Relaxed structures: Ti2Zn

Films of Ti2Zn with (110) faces were cut to different thicknesses. Each has the bulk's composition, and bare surfaces. The in-plane lattice was held at the bulk's, and all atoms relaxed.

The (110) surface of Ti2Zn (I4/mmm), 4.3 Å film, relaxed in PBE (VASP):
6
Lattice="5.812 0.0007 0 -1.5576 3.9591 0 0 0 15.1274" pbc="T T F"
Zn -0.779 1.98 6.352
Ti 1.625 0.639 6.666
Ti 2.629 3.32 6.666
Ti 3.408 1.341 8.461
Ti 0.847 2.619 8.461
Zn 0 0 8.776

The (110) surface of Ti2Zn (I4/mmm), 6.4 Å film, relaxed in PBE (VASP):
9
Lattice="5.812 0.0007 0 -1.5576 3.9591 0 0 0 17.2548" pbc="T T F"
Zn -0.779 1.98 6.44
Ti 1.641 0.646 6.648
Ti 2.614 3.314 6.648
Zn 0 0 8.627
Ti 3.412 1.342 8.627
Ti 0.842 2.617 8.627
Ti 1.641 0.646 10.607
Ti 2.614 3.314 10.607
Zn -0.779 1.98 10.815

The (110) surface of Ti2Zn (I4/mmm), 8.5 Å film, relaxed in PBE (VASP):
12
Lattice="5.812 0.0007 0 -1.5576 3.9591 0 0 0 19.3821" pbc="T T F"
Zn -0.779 1.98 6.458
Ti 1.623 0.638 6.63
Ti 2.632 3.321 6.63
Ti 3.382 1.331 8.6
Ti 0.872 2.629 8.6
Zn 0 0 8.688
Zn -0.779 1.98 10.694
Ti 1.651 0.65 10.782
Ti 2.603 3.31 10.782
Ti 3.41 1.342 12.753
Ti 0.844 2.618 12.753
Zn 0 0 12.924

The (110) surface of Ti2Zn (I4/mmm), 10.6 Å film, relaxed in PBE (VASP):
15
Lattice="5.812 0.0007 0 -1.5576 3.9591 0 0 0 21.5095" pbc="T T F"
Zn -0.779 1.98 6.428
Ti 1.621 0.638 6.639
Ti 2.634 3.322 6.639
Ti 3.394 1.335 8.587
Ti 0.86 2.624 8.587
Zn 0 0 8.699
Ti 1.674 0.659 10.755
Zn -0.779 1.98 10.755
Ti 2.58 3.301 10.755
Zn 0 0 12.81
Ti 3.394 1.335 12.922
Ti 0.86 2.624 12.922
Ti 1.621 0.638 14.87
Ti 2.634 3.322 14.87
Zn -0.779 1.98 15.082
